Relaxed structures: Ba3ZrTi2O9

In Ba3ZrTi2O9, every Ti atom was replaced by Sn or Hf. Each began in the structure of Ba3ZrTi2O9, and the atoms and the lattice relaxed within its symmetry.

Ba3ZrHf2O9 (Cmmm), held on the lattice of Ba3ZrTi2O9, relaxed in PBE (VASP):
{"group": "Cmmm", "cell": {"a": 5.853, "b": 17.487, "c": 4.101}, "sites": [["Ba", "2d", 0, 0, 0.5], ["Ba", "4j", 0, 0.3332, 0.5], ["Hf", "4i", 0, 0.1671, 0], ["O", "2c", 0, 0.5, 0.5], ["O", "4e", 0.25, 0.25, 0], ["O", "4j", 0, 0.1671, 0.5], ["O", "8p", 0.2485, 0.0839, 0], ["Zr", "2b", 0, 0.5, 0]]}
